Relaxed structures: Sc3CoPt2

Biaxial strain was applied to Sc3CoPt2 in the (001) plane. Positive strain is tensile. The atoms and the rest of the lattice relaxed, so that the only stress is the imposed one.

Sc3CoPt2 (P4/mmm), -1.5% biaxial strain in the (001) plane, spin-polarized, relaxed in PBEsol (VASP):
{"group": "P4/mmm", "cell": {"a": 3.175, "c": 9.713}, "sites": [["Co", "1d", 0.5, 0.5, 0.5], ["Pt", "2h", 0.5, 0.5, 0.1712], ["Sc", "1a", 0, 0, 0], ["Sc", "2g", 0, 0, 0.3442]]}

Sc3CoPt2 (P4/mmm), -0.75% biaxial strain in the (001) plane, spin-polarized, relaxed in PBEsol (VASP):
{"group": "P4/mmm", "cell": {"a": 3.199, "c": 9.612}, "sites": [["Co", "1d", 0.5, 0.5, 0.5], ["Pt", "2h", 0.5, 0.5, 0.1708], ["Sc", "1a", 0, 0, 0], ["Sc", "2g", 0, 0, 0.3435]]}

Sc3CoPt2 (P4/mmm), +0.75% biaxial strain in the (001) plane, spin-polarized, relaxed in PBEsol (VASP):
{"group": "P4/mmm", "cell": {"a": 3.247, "c": 9.435}, "sites": [["Co", "1d", 0.5, 0.5, 0.5], ["Pt", "2h", 0.5, 0.5, 0.1702], ["Sc", "1a", 0, 0, 0], ["Sc", "2g", 0, 0, 0.3424]]}

Sc3CoPt2 (P4/mmm), +1.5% biaxial strain in the (001) plane, spin-polarized, relaxed in PBEsol (VASP):
{"group": "P4/mmm", "cell": {"a": 3.271, "c": 9.351}, "sites": [["Co", "1d", 0.5, 0.5, 0.5], ["Pt", "2h", 0.5, 0.5, 0.1698], ["Sc", "1a", 0, 0, 0], ["Sc", "2g", 0, 0, 0.3419]]}

Sc3CoPt2 (P4/mmm), +1.5% biaxial strain in the (001) plane, other dimensions held, spin-polarized, relaxed in PBEsol (VASP):
{"group": "P4/mmm", "cell": {"a": 3.271, "c": 9.519}, "sites": [["Co", "1d", 0.5, 0.5, 0.5], ["Pt", "2h", 0.5, 0.5, 0.1698], ["Sc", "1a", 0, 0, 0], ["Sc", "2g", 0, 0, 0.3419]]}
